Tm3Co6Hg2 (Im-3m)

The starting structure is that of Sm3Ni6Ga2 (Im-3m), with Sm replaced by Tm, Ni replaced by Co, and Ga replaced by Hg.

VASP relaxed the atoms and the lattice in PBE, with PBE PAW potentials (Co, Tm_3, Hg), a 520 eV cutoff, Gaussian smearing of 0.1 eV and 4×4×4 k-points along the computed cell's own vectors. The spins are collinear and spin–orbit coupling is left out, so no moment has an orbital part. An atom's moment is the part within a sphere round it, so the atoms' moments needn't add up to the cell's. In a test, such moments on V to Ni lay typically 0.2 to 0.4 μB from measured ordered moments. In a test, a search of spin orders like the one below ended with antiparallel spins for three in four known antiferromagnets, and with parallel ones for seven in eight ferromagnets.

Computing times, on virtual CPUs of a shared Intel Xeon server
Method | k-points | Work | Runs | Total CPU time
PBE (VASP) | 4×4×4 | 1 cell of 22 atoms, relaxed | 7 | 5.1 h
A total includes any relaxation, mostly from another method's geometry, and further runs for band edges, spin states, other properties or references, whose cells and meshes can differ.

The 4f electrons of Tm are frozen in the core, as in Tm³⁺, so no computed moment includes theirs. By Hund's rules the free ion has 7 μB, from spin and orbit together, and a crystal's field can lower that. The PBE formation energy is against the pure elements, each relaxed by the same method, and has no fitted corrections. In a test on known compounds, such values lay typically 0.05 eV per atom from measured enthalpies, and over 0.18 in one case of ten. It doesn't show whether the crystal is stable against other compounds.

The crystal is cubic, Im-3m (No. 229), with a = 9.111 Å. These and the sites are of the conventional cell, and the computed one has 22 atoms.

Element | Site | Position | Spin moment in PBE, without the 4f electrons of Tm (μB)
Co | 24h | 0, 0.3454, 0.3454 | 1.19
Tm | 12e | 0, 0, 0.2961 | −0.25
Hg | 8c | 1/4, 1/4, 1/4 | −0.03

Net spin moment of the 22-atom cell, without the 4f electrons of Tm: PBE gives 12.33 μB
Formation energy: PBE gives −0.064 eV/atom
Volume: PBE gives 17.19 Å³ per atom

In PBE the state given has parallel spins, and no gap or one of under 0.1 eV. Its spins started with sizes of 2.5 μB on Co. The crystal was first relaxed from a start with parallel spins, and two other patterns of signs were then tried at that geometry. The first state is the one given. The nearest other had antiparallel spins that cancel, and lay 85 meV per atom of Co above it. An order that wasn't tried may lie lower. The relaxation kept the symmetry of the atoms and their starting spins. Any distortions of under 0.02 Å were then averaged out.